ZrMo3Si8 (C222)

This crystal was derived from ZrTi3Si8 (C222; itself made from TiSi2 by substitution) by replacing Ti by Mo.

How was it computed?
Structure relaxed by PBEsol in the program VASP. Relaxed separately: the machine-learned potential SevenNet-l3i5.

Computing times, on virtual CPUs of a shared server
Method | k-points | One run
PBEsol (VASP) | 8×8×4 | 2.9 min on 4 CPUs
SevenNet-l3i5 | n/a | 1.2 s on 1 CPU
One run is the wall time to compute the 12-atom cell from scratch, at fixed geometry with those k-points, plus any analysis of its bands, orbitals and charges, which differs between methods.

The density of states is a broadened average over interpolated bands, and can be 20% or more from the value at the Fermi level itself.

Where are the atoms?
data_ZrMo3Si8
_symmetry_space_group_name_H-M 'C222'
_symmetry_Int_Tables_number 21
_cell_length_a 4.682
_cell_length_b 8.673
_cell_length_c 8.262
_cell_angle_alpha 90
_cell_angle_beta 90
_cell_angle_gamma 90
loop_
_atom_site_label
_atom_site_fract_x
_atom_site_fract_y
_atom_site_fract_z
Si1 0 0 0.1544
Si2 0.25 0.75 0.0859
Si3 0.25 0.25 0.5982
Si4 0 0.5 0.3365
Mo1 0.25 0.25 0.245
Mo2 0 0.5 0
Zr1 0 0 0.5

What does the calculation predict?
Formation energy (eV/atom): PBEsol gives −0.513, SevenNet-l3i5 gives −0.475
Volume per atom (Å³): PBEsol gives 13.98, SevenNet-l3i5 gives 14.31
Bulk modulus (GPa): SevenNet-l3i5 gives 156
Density of states within 0.4 eV of E_F (states/eV per atom): PBEsol gives 0.41

It has no band gap in PBEsol, and the states at the Fermi level are mainly Mo d.

What is known of its stability?
At 0 K, SevenNet-l3i5 finds no imaginary vibration in a supercell of 48 atoms.